Relaxed structures: Nb2Ru3Sn2

One point defect at a time was put into Nb2Ru3Sn2: Sn vacancy (13-fold site); Ru interstitial. The perfect cell has 28 atoms. Its lattice was held, and the atoms relaxed.

A neutral Sn vacancy (13-fold site) in Nb2Ru3Sn2 (R3m), 28-atom cell, relaxed in r2SCAN (VASP):
{"group": "R3m", "cell": {"a": 8.885, "c": 21.556}, "sites": [["Nb", "3a", 0, 0, 0.002], ["Nb", "3a", 0, 0, 0.5056], ["Nb", "9b", 0.0057, 0.5028, 0.5073], ["Nb", "9b", 0.1675, 0.335, 0.3347], ["Ru", "3a", 0, 0, 0.1278], ["Ru", "3a", 0, 0, 0.3805], ["Ru", "3a", 0, 0, 0.8769], ["Ru", "9b", 0.0232, 0.5116, 0.3826], ["Ru", "9b", 0.167, 0.334, 0.2086], ["Ru", "9b", 0.1692, 0.3384, 0.4599], ["Sn", "3a", 0, 0, 0.2567], ["Sn", "9b", 0.002, 0.501, 0.7465], ["Sn", "9b", 0.0026, 0.5013, 0.2578]]}

A neutral Sn vacancy (13-fold site) in Nb2Ru3Sn2 (R3m), 28-atom cell, relaxed in PBEsol (VASP):
{"group": "R3m", "cell": {"a": 8.832, "c": 21.398}, "sites": [["Nb", "3a", 0, 0, 0.002], ["Nb", "3a", 0, 0, 0.5057], ["Nb", "9b", 0.0053, 0.5027, 0.5075], ["Nb", "9b", 0.168, 0.3359, 0.3349], ["Ru", "3a", 0, 0, 0.1278], ["Ru", "3a", 0, 0, 0.3812], ["Ru", "3a", 0, 0, 0.8765], ["Ru", "9b", 0.0238, 0.5119, 0.3829], ["Ru", "9b", 0.1671, 0.3342, 0.2082], ["Ru", "9b", 0.1696, 0.3392, 0.4598], ["Sn", "3a", 0, 0, 0.2571], ["Sn", "9b", 0.0022, 0.5011, 0.258], ["Sn", "9b", 0.0026, 0.5013, 0.7457]]}

A neutral Ru interstitial in Nb2Ru3Sn2 (R3m), 28-atom cell, relaxed in r2SCAN (VASP):
{"group": "R3m", "cell": {"a": 8.885, "c": 21.556}, "sites": [["Nb", "3a", 0, 0, 0.0035], ["Nb", "3a", 0, 0, 0.5009], ["Nb", "9b", 0.0055, 0.5028, 0.5009], ["Nb", "9b", 0.1674, 0.3348, 0.3397], ["Ru", "3a", 0, 0, 0.1269], ["Ru", "3a", 0, 0, 0.3775], ["Ru", "3a", 0, 0, 0.6283], ["Ru", "3a", 0, 0, 0.88], ["Ru", "9b", 0.0015, 0.5008, 0.6285], ["Ru", "9b", 0.0036, 0.5018, 0.8801], ["Ru", "9b", 0.1675, 0.335, 0.7101], ["Sn", "3a", 0, 0, 0.2532], ["Sn", "3a", 0, 0, 0.7569], ["Sn", "9b", 0.0011, 0.5006, 0.2463], ["Sn", "9b", 0.1724, 0.3448, 0.09]]}

A neutral Ru interstitial in Nb2Ru3Sn2 (R3m), 28-atom cell, relaxed in PBEsol (VASP):
{"group": "R3m", "cell": {"a": 8.832, "c": 21.398}, "sites": [["Nb", "3a", 0, 0, 0.0034], ["Nb", "3a", 0, 0, 0.5009], ["Nb", "9b", 0.006, 0.503, 0.5008], ["Nb", "9b", 0.1674, 0.3349, 0.3401], ["Ru", "3a", 0, 0, 0.1274], ["Ru", "3a", 0, 0, 0.3773], ["Ru", "3a", 0, 0, 0.6281], ["Ru", "3a", 0, 0, 0.8801], ["Ru", "9b", 0.0015, 0.5007, 0.6284], ["Ru", "9b", 0.0039, 0.5019, 0.8803], ["Ru", "9b", 0.1678, 0.3356, 0.7099], ["Sn", "3a", 0, 0, 0.2534], ["Sn", "3a", 0, 0, 0.7569], ["Sn", "9b", 0.0011, 0.5006, 0.2458], ["Sn", "9b", 0.1726, 0.3453, 0.0903]]}
